Computed properties of WMoN2Br2 (P-6m2)

The starting structure is that of WS2 (P6_3/mmc), with half of the W replaced by Mo and S replaced by equal parts of N and Br in one ordered arrangement.

Method
PBE+D3(BJ): plane-wave DFT (VASP), gave the structure

Computing times, on virtual CPUs of a shared server
Method | k-points | One run
PBE+D3(BJ) (VASP) | 13×13×3 | 82 s on 1 CPU
r2SCAN (VASP) | 13×13×3 | 4.3 min on 1 CPU
One run is the wall time to compute the 6-atom cell from scratch, at fixed geometry with those k-points, plus any analysis of its bands, orbitals and charges, which differs between methods.

A machine-learned potential finds that this structure, once disturbed, distorts and gains at least 46 meV per atom. The density of states is a broadened average over interpolated bands, and can be 20% or more from the value at the Fermi level itself. The formation energy's elemental references include the Br2 molecule.

Structure
The crystal is hexagonal (P-6m2). Its primitive cell in extended XYZ format, in Å:
6
Lattice="3.0332 0 0 -1.5166 2.6268 0 0 0 10.9085" pbc="T T T"
N 0 1.751 9.783
N 0 1.751 1.126
Br 0 0 3.493
Br 0 0 7.416
Mo 0 0 0
W 0 1.751 5.454

Properties
Formation energy (eV/atom): PBE+D3(BJ) gives 0.227
Volume per atom (Å³): PBE+D3(BJ) gives 14.49
Density of states at E_F (states/eV per atom): PBE+D3(BJ) gives 0.71

It has no band gap in PBE+D3(BJ).

Stability
In PBE+D3(BJ) it is unstable against its elements.